Zr2FeZn3 (R-3m)

This crystal was derived from Zr2MnZn3 (R-3m) by replacing Mn by Fe.

How was it computed?
PBEsol: plane-wave DFT (our DFT code), gave the structure
MACE-MPA-0: machine-learned potential, relaxed for itself
OFR2: meta-GGA DFT (VASP), at the PBEsol geometry

Computing times, on virtual CPUs of a shared AMD EPYC server
Method | k-points | One run
PBEsol (our DFT code) | 7×7×7 | 91 s on 1 CPU
OFR2 (VASP) | 7×7×7 | not given
r2SCAN (GPAW) | 7×7×7 | not given
MACE-MPA-0 | n/a | under 1 s on 1 CPU
PBEsol+DMFT (w2dynamics) | 10×10×10 | not given
One run is the wall time to compute the 12-atom cell from scratch, at fixed geometry with those k-points, plus any analysis of its bands, orbitals and charges, which differs between methods. DMFT's k-points and times are for primitive cells, which can have fewer atoms, and one run covers its bands and all the iterations of its loop.

OFR2 is an orbital-free form of r2SCAN, made for metals, which takes the density's Laplacian in place of the kinetic energy density. The density of states is a broadened average over interpolated bands, and can be 20% or more from the value at the Fermi level itself. Bulk Zr2FeZn3 was computed with one antiparallel order, which can lower its symmetry. At its relaxed geometry under PBEsol, the parallel order ends about 40 meV per magnetic atom higher, and no other order was tried.

What does the calculation predict?
Property | PBEsol | MACE-MPA-0 | OFR2
Formation energy (eV/atom) | −0.244 | −0.213 | n/a
Volume per atom (Å³) | 15.43 | 16.09 | n/a
Bulk modulus (GPa) | 123 | 108 | n/a
Density of states within 0.4 eV of E_F (states/eV per atom) | 0.92 | n/a | 0.78

It has no band gap in PBEsol, and the states at the Fermi level are mainly Zr d and Fe d. r2SCAN in our DFT code has no result, as its electronic state failed the program's own checks. The hybrid HSE06 in our DFT code has no result, as its electronic state failed the program's own checks. Dynamical mean-field theory (PBEsol+DMFT in w2dynamics; U = 6.6 eV and J = 0.82 eV on Fe d) describes the paramagnet at 600 K. Such results depend on U and J. The paramagnet is a Fermi liquid. It has a mass enhancement of 1.4 and unscreened d moments of up to 0.8 μB.

What is known of its stability?
At 0 K, PBEsol finds no imaginary vibration at the zone centre.

Where are the atoms?
The crystal is trigonal (R-3m). Its 12-atom cell in fractional coordinates:
a, b, c = 5.069, 5.069, 8.819 Å; α, β, γ = 106.7°, 73.3°, 120°
Fe 0 0 0
Fe 0.5 0.5 0.5
Zn 0.25 0.75 0.75
Zn 0.75 0.75 0.75
Zn 0.25 0.25 0.75
Zn 0.75 0.25 0.25
Zn 0.25 0.25 0.25
Zn 0.75 0.75 0.25
Zr 0.1857 0.8143 0.4429
Zr 0.3143 0.6857 0.0571
Zr 0.6857 0.3143 0.9429
Zr 0.8143 0.1857 0.5571